LiBaBi (P-6m2)

LiBaBi was derived from LiBaAs (P-6m2) by replacing As by Bi.

ABINIT relaxed the cell in PBE, with SPMS norm-conserving pseudopotentials, a 30 Ha cutoff and 0.02 eV Gaussian smearing. That geometry also served for G0W0@PBE (VASP). A copy was also relaxed with the machine-learned potential MACE-MPA-0 and MS2 (GPAW).

Computing times, on virtual CPUs of a shared server
Method | k-points | One run
PBE (ABINIT) | 7×7×6 | 2.1 min on 1 CPU
MS2 (GPAW) | 7×7×6 | not given
PBE0 (PySCF) | 4×4×4 | not given
G0W0@PBE (VASP) | 3×3×3 | not given
MACE-MPA-0 | n/a | under 1 s on 1 CPU
One run is the wall time to compute the 3-atom cell from scratch, at fixed geometry with those k-points, plus any analysis of its bands, orbitals and charges, which differs between methods.

The G0W0@PBE gap is rough, as its k-mesh is coarse. Spin-orbit coupling is left out of the properties listed below, though the crystal holds Bi.

The crystal is hexagonal (P-6m2). Its primitive cell in POSCAR format:
LiBaBi
1.0
-2.4587 4.2587 0
-2.4587 -4.2587 0
0 0 4.8742
Li Bi Ba
1 1 1
Direct
0.3333 0.6667 0.5
0.6667 0.3333 0.5
0 0 0

Band gap (eV): PBE gives 0.38, G0W0@PBE gives 0.81, MS2 gives 0.50
Formation energy (eV/atom): PBE gives −0.813, MACE-MPA-0 gives −0.792
Volume per atom (Å³): PBE gives 34.03, MACE-MPA-0 gives 34.61, MS2 gives 33.24
Bulk modulus (GPa): MACE-MPA-0 gives 24
Harmonic-mean electron mass (m_e): PBE gives 0.072, MS2 gives 0.093
Harmonic-mean hole mass (m_e): MS2 gives 0.11
Shear modulus (GPa): MACE-MPA-0 gives 13
Debye temperature from elasticity (K): MACE-MPA-0 gives 155
Highest TO phonon at Γ (cm⁻¹): MACE-MPA-0 gives 288

In PBE the gap is direct; the valence edge is mainly Bi p; the conduction edge is mainly Ba d, Bi s and Ba s. The hybrid PBE0 in the program PySCF disagrees on the band gap, giving 1.46 eV.

At 0 K, PBE in the program VASP finds no imaginary vibration at the zone centre.